Trigonal Mn6Si from first principles

This crystal was modelled from Cu6Si (R-3m) by replacing Cu by Mn.

Our DFT code relaxed the cell in r2SCAN, with our DFT code's soft PAW datasets, plane waves to 500 eV, Gaussian smearing of 0.1 eV. A copy was also relaxed with the hybrid HSE06 (our DFT code), PBEsol (VASP) and the machine-learned potential SevenNet-l3i5.

Computing times, on virtual CPUs of a shared AMD EPYC server
Method | k-points | One run
r2SCAN (our DFT code) | 11×11×11 | 2.4 min on 1 CPU
PBEsol (VASP) | 11×11×11 | not given
r2SCAN+rVV10 (our DFT code) | 11×11×11 | 58 s on 2 CPUs
HSE06 (our DFT code) | 9×9×9 | 86 s on 16 CPUs
HSEsol (our DFT code) | 9×9×9 | 70 s on 16 CPUs
SevenNet-l3i5 | n/a | under 1 s on 1 CPU
One run is the wall time to compute the 7-atom cell from scratch, at fixed geometry with those k-points, plus any analysis of its bands, orbitals and charges, which differs between methods.

r2SCAN tends to overstate a metal's moments. The formation energy's elemental references include antiferromagnetic fcc Mn. HSE06 tends to make a metal's bands too wide and its moments too large, so a GGA is often nearer to measurement. The density of states is a broadened average over interpolated bands, and can be 20% or more from the value at the Fermi level itself. Bulk Mn6Si was computed with parallel spins. At its relaxed geometry under PBEsol, one antiparallel start ends within 15 meV per magnetic atom, so the true order is left open. That test may not hold for r2SCAN, which finds much larger moments. A review of the runs doubts the formation energy, volume per atom, spin moment per atom and density of states from r2SCAN+rVV10 (our DFT code), HSE06 (our DFT code) and HSEsol (our DFT code), as the run may have ended in a false, metastable or unconverged electronic or spin state.

Formation energy (eV/atom): PBEsol gives −0.193, SevenNet-l3i5 gives −0.163
Spin moment per atom (μB): HSE06 gives 3.52, PBEsol gives 0.68
Volume per atom (Å³): PBEsol gives 10.67, SevenNet-l3i5 gives 11.14
Bulk modulus (GPa): SevenNet-l3i5 gives 196
Density of states at E_F (states/eV per atom): HSE06 gives 0.35, PBEsol gives 1.28

At 0 K, SevenNet-l3i5 finds no imaginary vibration in a supercell of 56 atoms.

The crystal is trigonal (R-3m). Its primitive cell in POSCAR format:
Mn6Si
1.0
-4.2693 0 0
2.1347 -3.6973 0
2.1347 1.2324 6.105
Si Mn
1 6
Direct
0 0 0
0.2877 0.1438 0.4315
0.7123 0.8562 0.5685
0.5679 0.2839 0.8518
0.4321 0.7161 0.1482
0.8557 0.4278 0.2835
0.1443 0.5722 0.7165